Computed properties of CdGe3I8 (R-3m)

This crystal was built from GeI2 (P-3m1) by replacing 25% of the Ge by Cd in an ordered pattern.

Method
Our DFT code relaxed the cell in r2SCAN+rVV10, with our DFT code's soft PAW datasets, plane waves to 500 eV, Gaussian smearing of 0.02 eV. That geometry also served for the hybrid HSE06 (our DFT code). A copy was also relaxed with rVV10 (our DFT code).

Computing times, on virtual CPUs of a shared AMD EPYC server
Method | k-points | One run
r2SCAN+rVV10 (our DFT code) | 3×3×3 | 25 s on 2 CPUs
r2SCAN+rVV10 (VASP) | 3×3×3 | not given
rVV10 (our DFT code) | 3×3×3 | 38 s on 1 CPU
TPSS (VASP) | 3×3×3 | not given
HSE06 (our DFT code) | 2×2×2 | 32 s on 2 CPUs
RS-DDH+SOC (our DFT code) | 2×2×2 | 2.2 min on 6 CPUs
One run is the wall time to compute the 12-atom cell from scratch, at fixed geometry with those k-points, plus any analysis of its bands, orbitals and charges, which differs between methods. One run of RS-DDH+SOC (our DFT code) leaves out the run for its permittivity.

Spin-orbit coupling is left out of the properties listed below, though the crystal holds I. The formation energy's elemental references include the I2 molecule.

Structure
data_CdGe3I8
_symmetry_space_group_name_H-M 'R-3m'
_symmetry_Int_Tables_number 166
_cell_length_a 8.449
_cell_length_b 8.449
_cell_length_c 20.837
_cell_angle_alpha 90
_cell_angle_beta 90
_cell_angle_gamma 120
loop_
_atom_site_label
_atom_site_fract_x
_atom_site_fract_y
_atom_site_fract_z
Cd1 0 0 0
Ge1 0 0.5 0
I1 0 0 0.2493
I2 0.1666 0.3332 0.0838

Stability
At 0 K, r2SCAN+rVV10 finds no imaginary vibration at the zone centre. Its r2SCAN+rVV10 energy of mixing from GeI2 and CdI2 in the R-3m structure is +3 meV/atom.

Properties
Property | Method and value
Band gap (eV) | r2SCAN+rVV10 gives 2.04, HSE06 gives 2.50, rVV10 gives 1.51
Formation energy (eV/atom) | r2SCAN+rVV10 gives −0.675, rVV10 gives −0.766
Volume per atom (Å³) | r2SCAN+rVV10 gives 35.78, rVV10 gives 36.73
Bulk modulus (GPa) | rVV10 gives 19
Harmonic-mean electron mass (m_e) | r2SCAN+rVV10 gives 0.338, rVV10 gives 0.296

In r2SCAN+rVV10 the gap is indirect; the valence edge is mainly I p and Ge s; the conduction edge is mainly Cd s and I p.